Relaxed structures: Hg2MgZnS4

The Mg and Hg atoms of Hg2MgZnS4 were arranged in different patterns on the sites that they share. All patterns used one cell of 16 atoms with 6 of these sites, and the atoms and the lattice relaxed.

Hg2MgZnS4 (P3m1), P3m1 order with 40% unlike pairs, relaxed in PBEsol (VASP):
{"group": "P3m1", "cell": {"a": 4.018, "c": 13.218}, "sites": [["Hg", "1c", "2/3", "1/3", 0.0084], ["Hg", "1c", "2/3", "1/3", 0.4992], ["Mg", "1a", 0, 0, 0.7478], ["S", "1a", 0, 0, 0.9326], ["S", "1b", "1/3", "2/3", 0.4242], ["S", "1c", "2/3", "1/3", 0.1994], ["S", "1c", "2/3", "1/3", 0.6898], ["Zn", "1b", "1/3", "2/3", 0.2485]]}

Hg2MgZnS4 (P3m1), P3m1 order with 30% unlike pairs, relaxed in PBEsol (VASP):
{"group": "P3m1", "cell": {"a": 4.021, "c": 26.427}, "sites": [["Hg", "1a", 0, 0, 0.2518], ["Hg", "1a", 0, 0, 0.7521], ["Hg", "1a", 0, 0, 0.9972], ["Hg", "1b", "1/3", "2/3", 0.6191], ["Mg", "1a", 0, 0, 0.4947], ["Mg", "1b", "1/3", "2/3", 0.1275], ["S", "1a", 0, 0, 0.1563], ["S", "1a", 0, 0, 0.4021], ["S", "1a", 0, 0, 0.6569], ["S", "1a", 0, 0, 0.9016], ["S", "1b", "1/3", "2/3", 0.035], ["S", "1b", "1/3", "2/3", 0.5236], ["S", "1c", "2/3", "1/3", 0.2891], ["S", "1c", "2/3", "1/3", 0.7892], ["Zn", "1c", "2/3", "1/3", 0.3768], ["Zn", "1c", "2/3", "1/3", 0.8772]]}

Hg2MgZnS4 (P3m1), P3m1 order with 20% unlike pairs, relaxed in PBEsol (VASP):
{"group": "P3m1", "cell": {"a": 4.026, "c": 13.191}, "sites": [["Hg", "1a", 0, 0, 0.0126], ["Hg", "1b", "1/3", "2/3", 0.7471], ["Mg", "1a", 0, 0, 0.4881], ["S", "1a", 0, 0, 0.2049], ["S", "1a", 0, 0, 0.6732], ["S", "1b", "1/3", "2/3", 0.9381], ["S", "1c", "2/3", "1/3", 0.431], ["Zn", "1c", "2/3", "1/3", 0.255]]}

Hg2MgZnS4 (P3m1), P3m1 order with 10% unlike pairs, relaxed in PBEsol (VASP):
{"group": "P3m1", "cell": {"a": 4.02, "c": 26.441}, "sites": [["Hg", "1a", 0, 0, 0.2464], ["Hg", "1a", 0, 0, 0.4919], ["Hg", "1a", 0, 0, 0.7574], ["Hg", "1b", "1/3", "2/3", 0.6249], ["Mg", "1a", 0, 0, 0.9999], ["Mg", "1b", "1/3", "2/3", 0.1219], ["S", "1a", 0, 0, 0.1509], ["S", "1a", 0, 0, 0.396], ["S", "1a", 0, 0, 0.6623], ["S", "1a", 0, 0, 0.9074], ["S", "1b", "1/3", "2/3", 0.0297], ["S", "1b", "1/3", "2/3", 0.5295], ["S", "1c", "2/3", "1/3", 0.2836], ["S", "1c", "2/3", "1/3", 0.7944], ["Zn", "1c", "2/3", "1/3", 0.3716], ["Zn", "1c", "2/3", "1/3", 0.8822]]}
